Sn4Cd2Te3S3 (Amm2)

This crystal was derived from Sn2HgS3 (Imm2) by replacing Hg by Cd, then rearranging the Sn and Cd atoms into a pattern of space group I4mm, then replacing 50% of the S by Te in an ordered pattern.

How was it computed?
Structure relaxed by r2SCAN in our DFT code. Relaxed separately: the hybrid HSE06 (our DFT code) and PBEsol (our DFT code).

Computing times, on virtual CPUs of a shared AMD EPYC server
Method | k-points | One run
r2SCAN (our DFT code) | 6×6×6 | 1.8 min on 2 CPUs
r2SCAN (VASP) | 6×6×6 | not given
PBEsol (our DFT code) | 6×6×6 | 2.4 min on 1 CPU
OFR2 (VASP) | 6×6×6 | not given
r2SCAN+SOC (our DFT code) | 6×6×6 | 2.2 min on 4 CPUs
HSE06 (our DFT code) | 6×6×6 | 94 s on 16 CPUs
HISS (our DFT code) | 6×6×6 | 92 s on 16 CPUs
One run is the wall time to compute the 12-atom cell from scratch, at fixed geometry with those k-points, plus any analysis of its bands, orbitals and charges, which differs between methods.

A machine-learned potential finds that this structure, once disturbed, distorts and gains at least 42 meV per atom. The formation energy's elemental references include the S8 molecule. HSE06 tends to make a metal's bands too wide and its moments too large, so a GGA is often nearer to measurement. The density of states is a broadened average over interpolated bands, and can be 20% or more from the value at the Fermi level itself.

Where are the atoms?
data_Sn4Cd2Te3S3
_symmetry_space_group_name_H-M 'Amm2'
_symmetry_Int_Tables_number 38
_cell_length_a 6.087
_cell_length_b 6.085
_cell_length_c 17.843
_cell_angle_alpha 90
_cell_angle_beta 90
_cell_angle_gamma 90
loop_
_atom_site_label
_atom_site_fract_x
_atom_site_fract_y
_atom_site_fract_z
Te1 0 0 0.9488
S1 0.5 0 0.4476
S2 0.5 0 0.7881
Te2 0 0 0.2957
S3 0 0 0.6341
Te3 0.5 0 0.1312
Sn1 0.5 0 0.6392
Sn2 0 0 0.1263
Cd1 0 0 0.7806
Cd2 0.5 0 0.3016
Sn3 0 0 0.4661
Sn4 0.5 0 0.942

What does the calculation predict?
Formation energy (eV/atom): r2SCAN gives −0.343, HSE06 gives −0.309, PBEsol gives −0.317
Volume per atom (Å³): r2SCAN gives 27.54, HSE06 gives 27.51, PBEsol gives 26.35
Density of states within 0.4 eV of E_F (states/eV per atom): r2SCAN gives 0.13, HSE06 gives 0.09, PBEsol gives 0.20

It has no band gap in r2SCAN. It has none in HSE06 or HISS either.

What is known of its stability?
At 0 K, the machine-learned potential PET-OMat-S finds it unstable, with imaginary vibration at the zone centre (down to 116i cm⁻¹).